Relaxed structures: GaAlBAs3

In GaAlBAs3, every Al atom was replaced by Sc or In. Each began in the structure of GaAlBAs3, and the atoms and the lattice relaxed within its symmetry.

GaAlBAs3 (P63mc), unstable to distortion according to a learned potential, relaxed in PBE+D3(BJ) (GPAW):
{"group": "P6_3mc", "cell": {"a": 3.505, "c": 20.117}, "sites": [["Al", "2a", 0, 0, 0.2107], ["As", "2b", "1/3", "2/3", 0.2814], ["As", "2b", "1/3", "2/3", 0.5792], ["As", "2b", "1/3", "2/3", 0.9498], ["B", "2a", 0, 0, 0.106], ["Ga", "2a", 0, 0, 0.373]]}

GaScBAs3 (P63mc), held on the lattice of GaAlBAs3, relaxed in PBE+D3(BJ) (GPAW):
{"group": "P6_3mc", "cell": {"a": 3.505, "c": 20.115}, "sites": [["As", "2b", "1/3", "2/3", 0.2915], ["As", "2b", "1/3", "2/3", 0.6014], ["As", "2b", "1/3", "2/3", 0.9572], ["B", "2a", 0, 0, 0.0696], ["Ga", "2a", 0, 0, 0.3732], ["Sc", "2a", 0, 0, 0.2071]]}
